Relaxed structures from a DFT study of Co on Al's site in AlN (P63mc); neutral

They can include metastable forms, forms that only their symmetry keeps from distorting, and reference structures, such as a clean host or a free molecule. Many lattices were held, and may come from another functional.

A supercell with the defect (35 Al, 1 Co and 36 N atoms, net moment 4 μB), relaxed in r2SCAN:
72
Lattice="9.3154 0 0 4.6577 8.0673 0 0 0 9.952" pbc="T T T"
Al 3.114 1.8 0.014
Al 6.2 1.8 0.016
Al 4.662 4.485 0.008
Al 7.763 4.483 0.009
Al 10.878 4.486 0.014
Al 6.211 7.171 0.009
Al 9.317 7.172 0.007
Al 12.422 7.158 0.016
N 3.1 1.791 1.91
N 6.202 1.791 1.911
N 4.655 4.48 1.907
N 7.759 4.48 1.905
N 10.864 4.477 1.91
N 6.207 7.167 1.905
N 9.312 7.169 1.907
N 12.415 7.164 1.911
N 9.302 1.784 1.96
Al 1.553 0.89 2.497
Al 4.654 0.894 2.499
Al 7.749 0.888 2.504
Al 3.105 3.585 2.498
Al 6.209 3.585 2.498
Al 9.31 3.588 2.497
Al 4.657 6.274 2.498
Al 7.763 6.275 2.494
Al 10.864 6.272 2.499
N 1.557 0.897 4.397
N 4.659 0.897 4.396
N 7.759 0.895 4.401
N 3.109 3.588 4.394
N 6.212 3.587 4.395
N 9.317 3.591 4.397
N 4.66 6.276 4.395
N 7.766 6.277 4.392
N 10.869 6.277 4.396
Al 3.107 1.794 4.982
Al 6.208 1.793 4.986
Al 9.314 1.792 4.974
Al 4.658 4.482 4.986
Al 7.761 4.484 4.983
Al 10.87 4.483 4.982
Al 6.211 7.169 4.983
Al 9.315 7.171 4.986
Al 12.419 7.169 4.986
N 3.107 1.794 6.877
N 6.208 1.792 6.884
N 9.312 1.79 6.877
N 4.657 4.481 6.884
N 7.758 4.482 6.878
N 10.871 4.481 6.878
N 6.208 7.166 6.878
N 9.314 7.169 6.885
N 12.419 7.168 6.884
Al 1.555 0.897 7.457
Al 4.657 0.897 7.475
Al 7.763 0.897 7.466
Al 3.106 3.586 7.472
Al 6.211 3.586 7.472
Al 9.317 3.588 7.457
Al 4.659 6.275 7.472
Al 7.763 6.275 7.473
Al 10.869 6.274 7.475
N 1.605 0.886 9.345
N 9.331 3.637 9.345
N 4.661 0.901 9.373
N 7.718 0.871 9.369
N 3.114 3.591 9.372
N 6.215 3.59 9.371
N 4.663 6.278 9.371
N 7.765 6.277 9.371
N 10.873 6.276 9.373
Co 9.308 1.789 9.947

A supercell with the defect (95 Al, 1 Co and 96 N atoms, net moment 4 μB), relaxed in r2SCAN:
192
Lattice="12.4205 0 0 6.2102 10.7565 0 0 0 14.928" pbc="T T T"
Al 3.117 1.8 0.014
Al 6.21 1.795 0.01
Al 9.301 1.8 0.016
Al 4.662 4.484 0.009
Al 7.764 4.484 0.009
Al 10.867 4.483 0.009
Al 13.985 4.488 0.014
Al 6.213 7.171 0.009
Al 9.316 7.171 0.008
Al 12.422 7.17 0.007
Al 15.527 7.17 0.01
Al 17.077 9.844 0.016
Al 7.764 9.859 0.009
Al 10.868 9.861 0.007
Al 13.973 9.86 0.009
N 3.104 1.793 1.911
N 6.208 1.793 1.909
N 9.308 1.792 1.912
N 4.657 4.481 1.908
N 7.763 4.482 1.908
N 10.866 4.482 1.906
N 13.972 4.48 1.91
N 6.21 7.171 1.908
N 9.315 7.17 1.907
N 12.42 7.17 1.907
N 15.525 7.168 1.909
N 7.762 9.858 1.906
N 10.867 9.86 1.907
N 13.971 9.859 1.908
N 17.074 9.854 1.912
N 12.409 1.786 1.959
Al 1.553 0.89 2.497
Al 4.657 0.896 2.498
Al 7.758 0.895 2.499
Al 10.855 0.889 2.504
Al 3.105 3.585 2.5
Al 6.21 3.586 2.497
Al 9.315 3.586 2.499
Al 12.416 3.589 2.496
Al 4.658 6.274 2.498
Al 7.763 6.275 2.497
Al 10.867 6.275 2.496
Al 13.972 6.274 2.498
Al 6.21 8.963 2.499
Al 9.316 8.963 2.496
Al 12.419 8.963 2.496
Al 15.522 8.96 2.499
N 1.555 0.894 4.398
N 4.658 0.896 4.396
N 7.761 0.896 4.397
N 10.862 0.893 4.402
N 3.106 3.586 4.398
N 6.211 3.586 4.396
N 9.315 3.586 4.397
N 12.42 3.589 4.398
N 4.658 6.275 4.396
N 7.763 6.275 4.395
N 10.868 6.275 4.395
N 13.973 6.275 4.396
N 6.21 8.964 4.397
N 9.315 8.964 4.395
N 12.42 8.964 4.395
N 15.524 8.963 4.397
Al 3.105 1.792 4.985
Al 6.209 1.793 4.986
Al 9.312 1.793 4.987
Al 12.419 1.792 4.978
Al 4.658 4.482 4.985
Al 7.762 4.482 4.985
Al 10.867 4.482 4.986
Al 13.973 4.482 4.985
Al 6.21 7.17 4.985
Al 9.315 7.171 4.984
Al 12.42 7.171 4.984
Al 15.525 7.17 4.986
Al 7.763 9.859 4.986
Al 10.867 9.86 4.984
Al 13.971 9.859 4.986
Al 17.076 9.857 4.987
N 3.105 1.792 6.884
N 6.21 1.793 6.884
N 9.313 1.792 6.885
N 12.419 1.792 6.88
N 4.658 4.482 6.883
N 7.762 4.482 6.883
N 10.867 4.482 6.884
N 13.973 4.482 6.884
N 6.21 7.17 6.883
N 9.315 7.17 6.883
N 12.42 7.171 6.883
N 15.525 7.17 6.884
N 7.762 9.859 6.884
N 10.868 9.859 6.883
N 13.972 9.859 6.884
N 17.077 9.858 6.885
Al 1.552 0.897 7.47
Al 4.658 0.896 7.472
Al 7.762 0.896 7.474
Al 10.868 0.896 7.47
Al 3.106 3.586 7.47
Al 6.21 3.586 7.473
Al 9.314 3.586 7.472
Al 12.42 3.585 7.47
Al 4.658 6.275 7.473
Al 7.763 6.275 7.473
Al 10.868 6.275 7.472
Al 13.973 6.275 7.472
Al 6.21 8.963 7.472
Al 9.316 8.963 7.472
Al 12.42 8.964 7.473
Al 15.525 8.963 7.474
N 1.554 0.897 9.369
N 4.66 0.896 9.37
N 7.763 0.896 9.372
N 10.868 0.896 9.369
N 3.108 3.587 9.368
N 6.211 3.586 9.371
N 9.315 3.586 9.37
N 12.421 3.586 9.369
N 4.659 6.275 9.371
N 7.764 6.275 9.371
N 10.869 6.276 9.37
N 13.974 6.276 9.37
N 6.21 8.964 9.37
N 9.317 8.964 9.37
N 12.421 8.964 9.372
N 15.526 8.964 9.372
Al 3.107 1.794 9.955
Al 6.211 1.793 9.961
Al 9.315 1.793 9.959
Al 12.42 1.792 9.955
Al 4.659 4.482 9.96
Al 7.763 4.482 9.961
Al 10.867 4.483 9.956
Al 13.975 4.483 9.955
Al 6.211 7.171 9.96
Al 9.316 7.171 9.96
Al 12.421 7.171 9.961
Al 15.526 7.171 9.961
Al 7.763 9.859 9.956
Al 10.868 9.861 9.961
Al 13.973 9.86 9.962
Al 17.078 9.86 9.959
N 3.108 1.796 11.852
N 6.211 1.793 11.859
N 9.315 1.793 11.858
N 12.419 1.792 11.856
N 4.659 4.483 11.859
N 7.763 4.482 11.859
N 10.866 4.483 11.853
N 13.977 4.483 11.852
N 6.211 7.171 11.859
N 9.316 7.171 11.859
N 12.421 7.17 11.86
N 15.526 7.171 11.859
N 7.762 9.857 11.853
N 10.868 9.861 11.86
N 13.973 9.86 11.861
N 17.079 9.859 11.858
Al 1.556 0.897 12.434
Al 4.658 0.898 12.448
Al 7.763 0.897 12.45
Al 10.868 0.896 12.444
Al 3.107 3.586 12.447
Al 6.211 3.586 12.448
Al 9.317 3.586 12.447
Al 12.423 3.589 12.434
Al 4.659 6.275 12.448
Al 7.764 6.275 12.448
Al 10.869 6.274 12.448
Al 13.975 6.274 12.448
Al 6.212 8.964 12.447
Al 9.315 8.965 12.448
Al 12.421 8.964 12.449
Al 15.526 8.963 12.45
N 1.604 0.884 14.321
N 4.664 0.899 14.347
N 7.757 0.897 14.348
N 10.818 0.868 14.346
N 3.112 3.589 14.347
N 6.213 3.587 14.348
N 9.317 3.587 14.347
N 12.435 3.636 14.321
N 4.661 6.277 14.348
N 7.765 6.276 14.347
N 10.868 6.277 14.347
N 13.978 6.279 14.347
N 6.212 8.964 14.347
N 9.317 8.963 14.347
N 12.421 8.964 14.348
N 15.524 8.959 14.348
Co 12.412 1.788 14.921

A supercell with the defect (35 Al, 1 Co and 36 N atoms, net moment 4 μB), relaxed in HSE06 with r2SCAN's correction to the forces for the k-mesh:
72
Lattice="9.3133 0 0 4.6567 8.0656 0 0 0 9.9491" pbc="T T T"
Al 3.113 1.799 0.013
Al 6.198 1.799 0.015
Al 4.661 4.484 0.008
Al 7.762 4.483 0.009
Al 10.875 4.486 0.013
Al 6.211 7.169 0.009
Al 9.315 7.17 0.007
Al 12.418 7.157 0.015
N 3.1 1.79 1.909
N 6.201 1.79 1.911
N 4.654 4.479 1.906
N 7.757 4.479 1.905
N 10.862 4.477 1.909
N 6.206 7.166 1.905
N 9.31 7.167 1.906
N 12.412 7.162 1.911
N 9.3 1.784 1.953
Al 1.552 0.891 2.497
Al 4.653 0.894 2.498
Al 7.748 0.889 2.503
Al 3.104 3.584 2.497
Al 6.208 3.584 2.497
Al 9.309 3.587 2.497
Al 4.656 6.272 2.497
Al 7.761 6.273 2.494
Al 10.862 6.271 2.498
N 1.557 0.897 4.397
N 4.659 0.897 4.394
N 7.758 0.895 4.4
N 3.108 3.588 4.393
N 6.211 3.587 4.394
N 9.315 3.59 4.397
N 4.659 6.275 4.394
N 7.764 6.276 4.391
N 10.867 6.276 4.395
Al 3.106 1.794 4.98
Al 6.206 1.793 4.984
Al 9.312 1.791 4.975
Al 4.657 4.481 4.984
Al 7.76 4.482 4.981
Al 10.867 4.482 4.981
Al 6.209 7.168 4.981
Al 9.313 7.169 4.984
Al 12.417 7.167 4.984
N 3.106 1.794 6.876
N 6.206 1.792 6.882
N 9.31 1.79 6.877
N 4.656 4.48 6.882
N 7.757 4.481 6.877
N 10.868 4.48 6.876
N 6.207 7.165 6.877
N 9.312 7.168 6.883
N 12.416 7.166 6.882
Al 1.556 0.896 7.455
Al 4.656 0.897 7.472
Al 7.761 0.896 7.464
Al 3.106 3.585 7.469
Al 6.21 3.586 7.469
Al 9.315 3.588 7.455
Al 4.658 6.274 7.469
Al 7.761 6.273 7.47
Al 10.866 6.272 7.472
N 1.6 0.887 9.345
N 9.329 3.632 9.345
N 4.66 0.9 9.37
N 7.721 0.874 9.368
N 3.113 3.59 9.369
N 6.214 3.588 9.369
N 4.662 6.277 9.369
N 7.764 6.276 9.368
N 10.87 6.275 9.37
Co 9.305 1.788 9.941

A supercell with the defect (35 Al, 1 Co and 36 N atoms, net moment 4 μB), relaxed in PBEsol with r2SCAN's correction to the forces for the k-mesh:
72
Lattice="9.3391 0 0 4.6695 8.0879 0 0 0 9.9644" pbc="T T T"
Al 3.117 1.804 0.012
Al 6.222 1.804 0.012
Co 9.339 1.798 0.011
Al 4.671 4.494 0.007
Al 7.778 4.493 0.01
Al 10.903 4.494 0.012
Al 6.224 7.186 0.01
Al 9.34 7.19 0.006
Al 12.456 7.183 0.011
N 3.111 1.796 1.912
N 6.221 1.796 1.912
N 4.667 4.491 1.911
N 7.778 4.492 1.911
N 10.894 4.491 1.912
N 6.223 7.185 1.911
N 9.336 7.187 1.91
N 12.449 7.184 1.912
N 9.334 1.793 1.955
Al 1.562 0.893 2.497
Al 4.668 0.897 2.499
Al 7.773 0.893 2.499
Al 3.113 3.594 2.501
Al 6.226 3.594 2.5
Al 9.337 3.602 2.497
Al 4.669 6.29 2.5
Al 7.783 6.291 2.498
Al 10.894 6.29 2.499
N 1.563 0.899 4.402
N 4.672 0.9 4.401
N 7.78 0.898 4.402
N 3.116 3.598 4.402
N 6.228 3.597 4.401
N 9.342 3.601 4.401
N 4.672 6.292 4.402
N 7.786 6.293 4.401
N 10.898 6.293 4.401
Al 3.114 1.798 4.989
Al 6.225 1.798 4.99
Al 9.339 1.797 4.975
Al 4.67 4.494 4.991
Al 7.782 4.495 4.989
Al 10.897 4.495 4.989
Al 6.227 7.188 4.989
Al 9.339 7.189 4.992
Al 12.452 7.188 4.99
N 3.111 1.796 6.89
N 6.222 1.796 6.892
N 9.336 1.794 6.879
N 4.667 4.491 6.893
N 7.778 4.491 6.89
N 10.895 4.491 6.89
N 6.223 7.185 6.89
N 9.336 7.187 6.895
N 12.45 7.185 6.892
Al 1.553 0.9 7.47
Al 4.669 0.899 7.483
Al 7.785 0.9 7.473
Al 3.113 3.594 7.48
Al 6.226 3.595 7.48
Al 9.339 3.591 7.47
Al 4.669 6.29 7.48
Al 7.782 6.29 7.483
Al 10.896 6.29 7.483
N 1.593 0.886 9.369
N 4.672 0.903 9.386
N 7.752 0.883 9.374
N 3.119 3.599 9.383
N 6.228 3.599 9.383
N 9.345 3.634 9.368
N 4.673 6.292 9.383
N 7.784 6.292 9.385
N 10.9 6.292 9.386
